CoAu4Cu5 (P3m1)

This crystal was built from CoAg4Cu5 (P3m1; itself made from Ag by substitution) by replacing Ag by Au.

How was it computed?
The geometry is from r2SCAN (VASP, 500 eV cutoff) under symmetry constraints. Values from PBEsol (GPAW) and the machine-learned potential PET-OMat-S follow a separate relaxation.

Computing times, on virtual CPUs of a shared AMD EPYC server
Method | k-points | One run
r2SCAN (VASP) | 13×13×2 | not given
PBEsol (GPAW) | 13×13×2 | 5.7 min on 8 CPUs
LAK (VASP) | 13×13×2 | not given
PET-OMat-S | n/a | under 1 s on 1 CPU
PBEsol+DMFT (w2dynamics) | 14×14×2 | not given
One run is the wall time to compute the 10-atom cell from scratch, at fixed geometry with those k-points, plus any analysis of its bands, orbitals and charges, which differs between methods. DMFT's k-points and times are for primitive cells, which can have fewer atoms, and one run covers its bands and all the iterations of its loop.

r2SCAN tends to overstate a metal's moments. Optical values are for the mean permittivity over polarisations, from direct transitions, broadened by 0.1 eV or more, and lack excitons, local fields and phonons. They have a k-mesh of their own (18×18×4), which can leave them a few per cent off. Free electrons have Gaussian fillings of 0.2 eV here, and an assumed damping of 0.1 eV. In tests on known metals, the reflectance of orange or red light was typically 5 points off, but up to 30 in coloured ones such as copper and gold. The spins were started parallel, and another order may lie lower.

Where are the atoms?
data_CoAu4Cu5
_symmetry_space_group_name_H-M 'P3m1'
_symmetry_Int_Tables_number 156
_cell_length_a 2.751
_cell_length_b 2.751
_cell_length_c 21.884
_cell_angle_alpha 90
_cell_angle_beta 90
_cell_angle_gamma 120
loop_
_atom_site_label
_atom_site_fract_x
_atom_site_fract_y
_atom_site_fract_z
Co1 0.3333 0.6667 0.5687
Cu1 0.3333 0.6667 0.3654
Cu2 0 0 0.6579
Cu3 0.3333 0.6667 0.7469
Cu4 0 0 0.8355
Cu5 0.3333 0.6667 0.9238
Au1 0 0 0.0245
Au2 0.3333 0.6667 0.1452
Au3 0 0 0.2657
Au4 0 0 0.4664

What is known of its stability?
At 0 K, PET-OMat-S finds no imaginary vibration in a supercell of 40 atoms. In r2SCAN it is unstable against its elements.

What does the calculation predict?
Property | r2SCAN | PBEsol | PET-OMat-S
Formation energy (eV/atom) | 0.127 | 0.140 | 0.120
Spin moment per atom (μB) | 0.20 | 0.18 | n/a
Volume per atom (Å³) | 14.34 | 14.11 | 14.61
Reflectance at 589 nm (%) | 68.8 | 69.0 | n/a

It has no band gap in r2SCAN. Dynamical mean-field theory (PBEsol+DMFT in w2dynamics; U = 7.3 eV and J = 0.88 eV on Co d) describes the paramagnet at 600 K. Such results depend on U and J. The paramagnet is a bad metal, in which d electrons of Co scatter too strongly to form quasiparticles, so it has no mass enhancement. It has unscreened d moments of up to 1.8 μB.